Triclinic Nb3W5Se8S8 from first principles

This crystal was built from WS2 (P63/mmc) by replacing 50% of the S by Se in an ordered pattern, then replacing 37.5% of the W by Nb in an ordered pattern.

We optimised the atoms and lattice with plane-wave PBE+D3(BJ).

Computing times, on virtual CPUs of a shared Intel Xeon (Granite Rapids) server
Method | k-points | One run
PBE+D3(BJ) | 5×6×3 | 4.8 min on 4 CPUs
One run is the wall time to compute the 24-atom cell from scratch, at fixed geometry with those k-points, plus any analysis of its bands, orbitals and charges, which differs between methods.

The density of states is a broadened average over interpolated bands, and can be 20% or more from the value at the Fermi level itself. The orbitals' densities at the program's own Fermi level add up to more than the PBE+D3(BJ) density of states. Two such values in three are over 10% too low, and some by half. The formation energy's elemental references include the S8 molecule.

Triclinic, P1 (No. 1), with a = 6.540 Å, b = 6.541 Å, c = 12.734 Å, α = 76.6°, β = 84.1°, γ = 60.1°
Se (0.659, 0.360, 0.6098), (0.164, 0.854, 0.6098), (0.328, 0.773, 0.1098), (0.828, 0.273, 0.1098), (0.668, 0.724, 0.8881), (0.170, 0.227, 0.8860), (0.841, 0.647, 0.3891), (0.341, 0.147, 0.3890)
S (0.659, 0.846, 0.6269), (0.162, 0.348, 0.6293), (0.833, 0.769, 0.1288), (0.333, 0.268, 0.1289), (0.175, 0.731, 0.8722), (0.666, 0.239, 0.8722), (0.836, 0.149, 0.3752), (0.336, 0.649, 0.3749)
Nb (0.666, 0.540, 0.2506), (0.166, 0.040, 0.2506), (0.833, 0.958, 0.7492)
W (0.670, 0.044, 0.2510), (0.169, 0.544, 0.2509), (0.334, 0.459, 0.7491), (0.830, 0.458, 0.7494), (0.333, 0.955, 0.7494)

Formation energy (eV/atom): PBE+D3(BJ) gives −0.850
Volume per atom (Å³): PBE+D3(BJ) gives 19.14
Density of states within 0.4 eV of E_F (states/eV per atom): PBE+D3(BJ) gives 0.38

It has no band gap in PBE+D3(BJ), and the states at the Fermi level are mainly W d and Nb d. The tight-binding model GFN1-xTB has no result, as it relaxes the crystal to another structure.

Its PBE+D3(BJ) energy of mixing from WSeS and NbSeS in the C2/m structure is +7 meV/atom.